Relaxed structures: Sr2PdIn2

Films of Sr2PdIn2 were cut with (001) or (010) faces. Each has the bulk's composition, and bare surfaces. Indices refer to the conventional cell of the ordered crystal (C2/m). The in-plane lattice was held at the bulk's, and all atoms relaxed.

Sr2PdIn2 (C2/m), relaxed in PBEsol:
{"group": "C2/m", "cell": {"a": 11.781, "b": 4.433, "c": 11.982, "beta": 113.5}, "sites": [["In", "4i", 0.021, 0.5, 0.3844], ["In", "4i", 0.1829, 0.5, 0.0548], ["Pd", "4i", 0.1954, 0.5, 0.8246], ["Sr", "4i", 0.009, 0, 0.1641], ["Sr", "4i", 0.1937, 0, 0.6213]]}

The (001) surface of Sr2PdIn2 (C2/m), 11.0 Å film, relaxed in r2SCAN:
10
Lattice="4.5174 0 0 -2.2587 5.9728 0 0 0 21.452" pbc="T T F"
Sr 0 0.711 6.546
In 2.259 3.252 6.62
Pd 2.259 1.607 8.772
Sr 0 4.261 8.923
In 0 0.894 10.16
In 2.259 2.854 11.292
Sr 0 5.46 12.529
Pd 0 2.141 12.68
In 0 0.496 14.832
Sr 2.259 3.037 14.906

The (001) surface of Sr2PdIn2 (C2/m), 11.0 Å film, relaxed in PBEsol:
10
Lattice="4.431 0 0 -2.2155 5.8914 0 0 0 21.452" pbc="T T F"
Sr 0 0.74 6.603
In 2.216 3.265 6.602
Pd 2.216 1.611 8.762
Sr 0 4.186 8.936
In 0 0.845 10.171
In 2.216 2.852 11.281
Sr 0 5.403 12.516
Pd 0 2.086 12.69
Sr 2.216 2.957 14.849
In 0 0.432 14.85

The (010) surface of Sr2PdIn2 (C2/m), 8.8 Å film, relaxed in r2SCAN:
40
Lattice="12.0757 -0.0497 0 -4.7887 10.9436 0 0 0 19.6361" pbc="T T F"
In 7.466 0.06 6.199
In -0.179 10.834 6.199
Sr 3.185 3.164 6.395
Sr 4.102 7.73 6.395
In -0.36 2.229 6.498
Sr 7.757 5.042 6.541
Sr -0.47 5.852 6.541
In 7.647 8.665 6.498
Pd 9.033 2.167 6.728
Pd -1.746 8.727 6.728
In 5.121 5.164 8.42
In 2.166 5.73 8.42
Pd 0.761 3.318 8.636
Pd 6.526 7.575 8.636
Sr 2.065 0.042 8.673
Sr 5.222 10.852 8.673
Sr 6.547 1.999 8.832
Sr 0.74 8.895 8.832
In 9.87 3.548 8.871
In -2.583 7.346 8.871
In -0.188 1.875 10.765
Sr 3.134 3.423 10.805
Sr 4.153 7.471 10.805
In 7.475 9.019 10.765
Pd 8.92 2.104 11
Sr 7.617 5.381 10.963
Sr -0.33 5.513 10.963
Pd -1.633 8.79 11
In 4.56 0.259 11.216
In 2.727 10.635 11.216
Pd 0.648 3.255 12.908
Pd 6.639 7.639 12.908
Sr 1.924 0.38 13.095
In 10.041 3.193 13.139
In -2.754 7.701 13.139
Sr 5.363 10.514 13.095
Sr 6.496 2.258 13.241
Sr 0.791 8.636 13.241
In 2.215 5.362 13.437
In 5.072 5.532 13.437

The (010) surface of Sr2PdIn2 (C2/m), 8.8 Å film, relaxed in PBEsol:
40
Lattice="11.9845 0.0061 0 -4.7025 10.8038 0 0 0 19.6361" pbc="T T F"
In 7.425 0.108 6.231
In -0.143 10.702 6.231
In -0.321 2.026 6.545
Sr 3.182 3.148 6.471
Sr 4.1 7.662 6.471
In 7.603 8.784 6.545
Sr 7.724 5.119 6.605
Sr -0.442 5.691 6.605
Pd 8.982 2.207 6.753
Pd -1.7 8.602 6.753
In 5.106 5.13 8.48
In 2.176 5.68 8.48
Pd 0.762 3.297 8.625
Pd 6.52 7.513 8.625
Sr 2.061 0.057 8.691
Sr 5.221 10.753 8.691
Sr 6.537 2.038 8.831
Sr 0.745 8.772 8.831
In 9.821 3.564 8.89
In -2.539 7.246 8.89
In -0.188 1.844 10.746
In 7.47 8.966 10.746
Sr 3.097 3.37 10.805
Sr 4.185 7.44 10.805
Sr 7.572 5.351 10.945
Sr -0.29 5.459 10.945
Pd 8.871 2.111 11.011
Pd -1.589 8.699 11.011
In 4.527 0.278 11.156
In 2.755 10.532 11.156
Pd 0.651 3.201 12.883
Pd 6.631 7.609 12.883
Sr 1.91 0.289 13.031
Sr 5.372 10.52 13.031
In 9.954 3.382 13.091
In -2.672 7.428 13.091
Sr 6.451 2.26 13.165
Sr 0.831 8.55 13.165
In 2.208 5.3 13.405
In 5.074 5.509 13.405
